Relaxed structures: WCoPt

A uniaxial stress strained WCoPt along [010]. Positive strain is tensile. Indices refer to the conventional cell of the ordered crystal (Imm2). The atoms and the rest of the lattice relaxed, so that the only stress is the imposed one.

WCoPt (Imm2), relaxed in LDA (VASP):
{"group": "Imm2", "cell": {"a": 2.676, "b": 3.674, "c": 8.08}, "sites": [["Co", "2a", 0, 0, 0.6511], ["Pt", "2a", 0, 0, 0.3222], ["W", "2a", 0, 0, 0.0001]]}

WCoPt (Imm2), relaxed in OFR2 (VASP):
{"group": "Imm2", "cell": {"a": 2.695, "b": 3.697, "c": 8.145}, "sites": [["Co", "2a", 0, 0, 0.6508], ["Pt", "2a", 0, 0, 0.3223], ["W", "2a", 0, 0, 0.0002]]}

WCoPt (Imm2), relaxed in HSE06 (our DFT code):
{"group": "Imm2", "cell": {"a": 2.685, "b": 3.695, "c": 8.158}, "sites": [["Co", "2a", 0, 0, 0.6491], ["Pt", "2a", 0, 0, 0.3229], ["W", "2a", 0, 0, 0.0014]]}

WCoPt (Imm2), -2% uniaxial strain along [010], relaxed in r2SCAN (our DFT code):
{"group": "Imm2", "cell": {"a": 2.72, "b": 3.629, "c": 8.26}, "sites": [["Co", "2a", 0, 0, 0.6488], ["Pt", "2a", 0, 0, 0.3224], ["W", "2a", 0, 0, 0.0022]]}

WCoPt (Imm2), -2% uniaxial strain along [010], relaxed in PBEsol (our DFT code):
{"group": "Imm2", "cell": {"a": 2.711, "b": 3.624, "c": 8.202}, "sites": [["Co", "2a", 0, 0, 0.6498], ["Pt", "2a", 0, 0, 0.3223], ["W", "2a", 0, 0, 0.0013]]}

WCoPt (Imm2), -2% uniaxial strain along [010], relaxed in LDA (VASP):
{"group": "Imm2", "cell": {"a": 2.694, "b": 3.6, "c": 8.158}, "sites": [["Co", "2a", 0, 0, 0.6497], ["Pt", "2a", 0, 0, 0.322], ["W", "2a", 0, 0, 0.0017]]}

WCoPt (Imm2), -2% uniaxial strain along [010], relaxed in HSE06 (our DFT code):
{"group": "Imm2", "cell": {"a": 2.703, "b": 3.623, "c": 8.237}, "sites": [["Co", "2a", 0, 0, 0.6476], ["Pt", "2a", 0, 0, 0.3229], ["W", "2a", 0, 0, 0.0029]]}

WCoPt (Imm2), -1% uniaxial strain along [010], relaxed in r2SCAN (our DFT code):
{"group": "Imm2", "cell": {"a": 2.711, "b": 3.666, "c": 8.22}, "sites": [["Co", "2a", 0, 0, 0.6495], ["Pt", "2a", 0, 0, 0.3224], ["W", "2a", 0, 0, 0.0014]]}

WCoPt (Imm2), -1% uniaxial strain along [010], relaxed in PBEsol (our DFT code):
{"group": "Imm2", "cell": {"a": 2.701, "b": 3.661, "c": 8.164}, "sites": [["Co", "2a", 0, 0, 0.6505], ["Pt", "2a", 0, 0, 0.3224], ["W", "2a", 0, 0, 0.0005]]}

WCoPt (Imm2), -1% uniaxial strain along [010], relaxed in LDA (VASP):
{"group": "Imm2", "cell": {"a": 2.685, "b": 3.637, "c": 8.119}, "sites": [["Co", "2a", 0, 0, 0.6504], ["Pt", "2a", 0, 0, 0.3221], ["W", "2a", 0, 0, 0.0009]]}

WCoPt (Imm2), -1% uniaxial strain along [010], relaxed in HSE06 (our DFT code):
{"group": "Imm2", "cell": {"a": 2.693, "b": 3.66, "c": 8.196}, "sites": [["Co", "2a", 0, 0, 0.6483], ["Pt", "2a", 0, 0, 0.3229], ["W", "2a", 0, 0, 0.0022]]}

WCoPt (Imm2), +1% uniaxial strain along [010], relaxed in r2SCAN (our DFT code):
{"group": "Imm2", "cell": {"a": 2.694, "b": 3.74, "c": 8.141}, "sites": [["Co", "2a", 0, 0, 0.6511], ["Pt", "2a", 0, 0, 0.3225], ["W", "2a", 0, 0, 0.9998]]}

WCoPt (Imm2), +1% uniaxial strain along [010], relaxed in PBEsol (our DFT code):
{"group": "Imm2", "cell": {"a": 2.684, "b": 3.735, "c": 8.087}, "sites": [["Co", "2a", 0, 0, 0.652], ["Pt", "2a", 0, 0, 0.3225], ["W", "2a", 0, 0, 0.9989]]}

WCoPt (Imm2), +1% uniaxial strain along [010], relaxed in LDA (VASP):
{"group": "Imm2", "cell": {"a": 2.668, "b": 3.711, "c": 8.042}, "sites": [["Co", "2a", 0, 0, 0.6519], ["Pt", "2a", 0, 0, 0.3223], ["W", "2a", 0, 0, 0.9992]]}

WCoPt (Imm2), +1% uniaxial strain along [010], relaxed in HSE06 (our DFT code):
{"group": "Imm2", "cell": {"a": 2.677, "b": 3.734, "c": 8.117}, "sites": [["Co", "2a", 0, 0, 0.65], ["Pt", "2a", 0, 0, 0.3229], ["W", "2a", 0, 0, 0.0005]]}

WCoPt (Imm2), +2% uniaxial strain along [010], relaxed in r2SCAN (our DFT code):
{"group": "Imm2", "cell": {"a": 2.686, "b": 3.777, "c": 8.102}, "sites": [["Co", "2a", 0, 0, 0.652], ["Pt", "2a", 0, 0, 0.3226], ["W", "2a", 0, 0, 0.9989]]}

WCoPt (Imm2), +2% uniaxial strain along [010], relaxed in PBEsol (our DFT code):
{"group": "Imm2", "cell": {"a": 2.677, "b": 3.772, "c": 8.049}, "sites": [["Co", "2a", 0, 0, 0.6528], ["Pt", "2a", 0, 0, 0.3226], ["W", "2a", 0, 0, 0.9979]]}

WCoPt (Imm2), +2% uniaxial strain along [010], relaxed in LDA (VASP):
{"group": "Imm2", "cell": {"a": 2.66, "b": 3.747, "c": 8.004}, "sites": [["Co", "2a", 0, 0, 0.6527], ["Pt", "2a", 0, 0, 0.3224], ["W", "2a", 0, 0, 0.9983]]}

WCoPt (Imm2), +2% uniaxial strain along [010], relaxed in OFR2 (VASP):
{"group": "Imm2", "cell": {"a": 2.679, "b": 3.77, "c": 8.068}, "sites": [["Co", "2a", 0, 0, 0.6524], ["Pt", "2a", 0, 0, 0.3225], ["W", "2a", 0, 0, 0.9985]]}

WCoPt (Imm2), +2% uniaxial strain along [010], relaxed in HSE06 (our DFT code):
{"group": "Imm2", "cell": {"a": 2.671, "b": 3.771, "c": 8.079}, "sites": [["Co", "2a", 0, 0, 0.6508], ["Pt", "2a", 0, 0, 0.323], ["W", "2a", 0, 0, 0.9996]]}

WCoPt (Imm2), +2% uniaxial strain along [010], other dimensions held, relaxed in r2SCAN (our DFT code):
{"group": "Imm2", "cell": {"a": 2.702, "b": 3.777, "c": 8.18}, "sites": [["Co", "2a", 0, 0, 0.6509], ["Pt", "2a", 0, 0, 0.3227], ["W", "2a", 0, 0, 0.9998]]}

WCoPt (Imm2), +2% uniaxial strain along [010], other dimensions held, relaxed in PBEsol (our DFT code):
{"group": "Imm2", "cell": {"a": 2.692, "b": 3.772, "c": 8.124}, "sites": [["Co", "2a", 0, 0, 0.6519], ["Pt", "2a", 0, 0, 0.3227], ["W", "2a", 0, 0, 0.9988]]}

WCoPt (Imm2), +2% uniaxial strain along [010], other dimensions held, relaxed in LDA (VASP):
{"group": "Imm2", "cell": {"a": 2.676, "b": 3.747, "c": 8.08}, "sites": [["Co", "2a", 0, 0, 0.6517], ["Pt", "2a", 0, 0, 0.3225], ["W", "2a", 0, 0, 0.9992]]}

WCoPt (Imm2), +2% uniaxial strain along [010], other dimensions held, relaxed in HSE06 (our DFT code):
{"group": "Imm2", "cell": {"a": 2.684, "b": 3.771, "c": 8.157}, "sites": [["Co", "2a", 0, 0, 0.6497], ["Pt", "2a", 0, 0, 0.3231], ["W", "2a", 0, 0, 0.0006]]}
